Crystal record: MgCd3Hg2Se2Te4 (P1)

MgCd3Hg2Se2Te4 was derived from Cd2HgSeTe2 (Cm; itself made from CdTe by substitution) by replacing 25% of the Cd by Mg in an ordered pattern.

The geometry is from HSE06 (our DFT code, 420 eV cutoff). Single-point runs followed with G0W0@HSE06 (VASP). Values from r2SCAN (our DFT code) follow a separate relaxation.

Computing times, on virtual CPUs of a shared AMD EPYC server
Method | k-points | One run
HSE06 (our DFT code) | 2×2×2 | 62 s on 2 CPUs
r2SCAN (our DFT code) | 4×4×4 | 2.5 min on 2 CPUs
r2SCAN+D3(BJ) (our DFT code) | 4×4×4 | 76 s on 2 CPUs
G0W0@HSE06 (VASP) | 2×1×2 | not given
evGW0@r2SCAN (VASP) | 2×1×2 | not given
One run is the wall time to compute the 12-atom cell from scratch, at fixed geometry with those k-points, plus any analysis of its bands, orbitals and charges, which differs between methods. Semilocal runs correct the energies, forces and stresses of HSE06 (our DFT code) for a coarse k-mesh, and a single run's time leaves them out.

The G0W0@HSE06 gap is rough, as its basis and k-mesh aren't fully converged. Spin-orbit coupling is left out of the properties listed below, though the crystal holds Hg and Te. The HSE06 k-mesh is coarse, which can put its gap about 0.05 eV off.

The crystal is triclinic (P1). Its primitive cell in POSCAR format:
MgCd3Hg2Se2Te4
1.0
-6.3834 -4.5344 0.0027
6.3826 -4.5333 -0.0026
3.1875 2.2672 6.7926
Se Mg Cd Te Hg
2 1 3 4 2
Direct
0.5346 0.6257 0.3338
0.041 0.1326 0.3345
0.182 0.4851 0.334
0.677 0.9902 0.335
0.3182 0.0042 0.6493
0.8205 0.5078 0.652
0.8827 0.6221 0.0103
0.3776 0.1244 0.0031
0.2051 0.6228 0.6566
0.7077 0.1254 0.6657
0.0027 0.0031 0.0151
0.501 0.5065 0.0106

Property | HSE06 | G0W0@HSE06 | r2SCAN
Band gap (eV) | 1.13 | 1.27 | 0.74
Formation energy (eV/atom) | −0.616 | n/a | −0.582
Volume per atom (Å³) | 32.77 | n/a | 32.74
Harmonic-mean electron mass (m_e) | n/a | n/a | 0.077

In HSE06 the gap is direct in this ordered cell. The self-consistent evGW0@r2SCAN in the program VASP gives a band gap of 1.14 eV. LDA in the program VASP disagrees on the band gap, giving 0.13 eV. Local-orbital LDA in the program CP2K disagrees on the band gap, giving 0.25 eV.

At 0 K, HSE06 finds no imaginary vibration at the zone centre.